Trigonal Hf4MoSe5Te5 from first principles

Hf4MoSe5Te5 was built from Hf4ZrSe5Te5 (P3m1; itself made from HfSe2 by substitution) by replacing Zr by Mo.

How was it computed?
We optimised the atoms and lattice with plane-wave r2SCAN+rVV10 in VASP, keeping the symmetry. We then ran the hybrid HSE06 (VASP) on the result. For comparison we relaxed it with rev-vdW-DF2 (VASP).

Computing times, on virtual CPUs of a shared Intel Xeon server
Method | k-points | One run
r2SCAN+rVV10 (VASP) | 9×9×1 | 5.8 min on 6 CPUs
rev-vdW-DF2 (VASP) | 9×9×1 | 2.9 min on 8 CPUs
HSE06 (VASP) | 8×8×1 | 25 min on 16 CPUs
One run is the wall time to compute the 15-atom cell from scratch, at fixed geometry with those k-points, plus any analysis of its bands, orbitals and charges, which differs between methods. HSE06 (VASP) takes its exact exchange from every second k-point along each axis.

A machine-learned potential finds that this structure, once disturbed, distorts and gains at least 28 meV per atom. HSE06 tends to make a metal's bands too wide and its moments too large, so a GGA is often nearer to measurement. The density of states is a broadened average over interpolated bands, and can be 20% or more from the value at the Fermi level itself.

Where are the atoms?
The crystal is trigonal, P3m1 (No. 156), with a = 3.779 Å, c = 32.573 Å. Its sites are Se 1c (2/3, 1/3, 0.1526), 1c (2/3, 1/3, 0.5456), 1b (1/3, 2/3, 0.4547), 1c (2/3, 1/3, 0.7484), 1b (1/3, 2/3, 0.8433); Mo 1a (0, 0, 0.4119); Te 1b (1/3, 2/3, 0.0544), 1c (2/3, 1/3, 0.3583), 1b (1/3, 2/3, 0.2560), 1b (1/3, 2/3, 0.6489), 1c (2/3, 1/3, 0.9418); Hf 1a (0, 0, 0.9981), 1a (0, 0, 0.1987), 1a (0, 0, 0.5916), 1a (0, 0, 0.7958).

What does the calculation predict?
Property | r2SCAN+rVV10 | HSE06 | rev-vdW-DF2
Formation energy (eV/atom) | −1.024 | n/a | −0.878
Volume per atom (Å³) | 26.86 | n/a | 26.22
Density of states within 0.4 eV of E_F (states/eV per atom) | 0.33 | 0.20 | 0.40

It has no band gap in r2SCAN+rVV10, and the states at the Fermi level are mainly Mo d and Hf d. It has none in HSE06 either.